Nb6Al2InC3 (Cm)

Nb6Al2InC3 was built from Nb2GaC (R3m) by replacing Ga by In, then replacing 66.7% of the In by Al in an ordered pattern.

Method
We optimised the atoms and lattice with plane-wave r2SCAN, keeping the symmetry. For comparison we relaxed it with PBEsol and the machine-learned potential PET-MAD-S 1.6.

Computing times, on virtual CPUs of a shared Intel Xeon server
Method | k-points | One run
r2SCAN | 7×7×5 | 3.5 min on 1 CPU
PBEsol | 7×7×5 | 2.1 min on 1 CPU
r2SCAN+SOC | 7×7×5 | 4.5 min on 2 CPUs
PET-MAD-S 1.6 | n/a | under 1 s on 1 CPU
One run is the wall time to compute the 12-atom cell from scratch, at fixed geometry with those k-points, plus any analysis of its bands, orbitals and charges, which differs between methods.

The formation energy's elemental references include diamond-cubic C. The density of states is a broadened average over interpolated bands, and can be 20% or more from the value at the Fermi level itself.

Structure
The crystal is monoclinic (Cm). Its primitive cell in POSCAR format:
Nb6Al2InC3
1.0
-0.0003 -5.3941 0
-4.6709 2.6968 -0.0001
1.5569 -0.8989 -7.1281
C Al In Nb
3 2 1 6
Direct
0.3333 0.273 0.8207
0.6661 0.9409 0.8227
0.0005 0.6081 0.8227
0 0.4395 0.3184
0.6666 0.7728 0.3184
0.3333 0.1066 0.3207
0.9977 0.9992 0.9959
0.3333 0.662 0.9958
0.6689 0.3348 0.9959
0.3333 0.8802 0.6478
0.6692 0.5516 0.6471
0.9975 0.2157 0.6471

Properties
Property | r2SCAN | PBEsol | PET-MAD-S 1.6
Formation energy (eV/atom) | −0.585 | −0.552 | −0.574
Volume per atom (Å³) | 14.97 | 14.71 | 14.95
Bulk modulus (GPa) | n/a | 180 | 169
Density of states within 0.4 eV of E_F (states/eV per atom) | 0.35 | 0.36 | n/a
Shear modulus (GPa) | n/a | 118 | 98
Debye temperature from elasticity (K) | n/a | 545 | 501

It has no band gap in r2SCAN, and the states at the Fermi level are mainly Nb d.

Stability
At 0 K, r2SCAN finds no imaginary vibration at the zone centre. Its r2SCAN energy of mixing from Nb2InC and Nb2AlC in the R3m structure is +11 meV/atom.